Computed properties of Ni4GeSi3 (Pmm2)

The starting structure is that of NiSi (Pmmn), with 1/4 of the Si replaced by Ge in one ordered arrangement.

VASP relaxed the cell in r2SCAN, with PBE PAW potentials (Si, Ni, Ge_d), a 500 eV cutoff, Gaussian smearing of 0.1 eV. A copy was also relaxed with PBEsol (VASP) and the machine-learned potential PET-OMat-S.

Computing times, on virtual CPUs of a shared Intel Xeon server
Method | k-points | One run
r2SCAN (VASP) | 11×6×7 | not given
r2SCAN (GPAW) | 11×6×7 | 4.2 min on 8 CPUs
PBEsol (VASP) | 11×6×7 | not given
LAK (VASP) | 11×6×7 | not given
PET-OMat-S | n/a | under 1 s on 1 CPU
One run is the wall time to compute the 8-atom cell from scratch, at fixed geometry with those k-points, plus any analysis of its bands, orbitals and charges, which differs between methods.

The properties listed below are for a state with no moment on Ni. The density of states is a broadened average over interpolated bands, and can be 20% or more from the value at the Fermi level itself.

data_Ni4GeSi3
_symmetry_space_group_name_H-M 'Pmm2'
_symmetry_Int_Tables_number 25
_cell_length_a 3.143
_cell_length_b 6.393
_cell_length_c 4.69
_cell_angle_alpha 90
_cell_angle_beta 90
_cell_angle_gamma 90
loop_
_atom_site_label
_atom_site_fract_x
_atom_site_fract_y
_atom_site_fract_z
Si1 0 0.2552 0.8395
Si2 0.5 0.5 0.1533
Ni1 0 0.2637 0.3442
Ni2 0.5 0 0.6593
Ni3 0.5 0.5 0.6578
Ge1 0.5 0 0.1621

Property | Method and value
Formation energy (eV/atom) | r2SCAN gives −0.338, PBEsol gives −0.469, PET-OMat-S gives −0.380
Bulk modulus (GPa) | PET-OMat-S gives 162
Density of states within 0.4 eV of E_F (states/eV per atom) | r2SCAN gives 0.29, PBEsol gives 0.31

At 0 K, PBEsol finds almost no stiffness against one strain.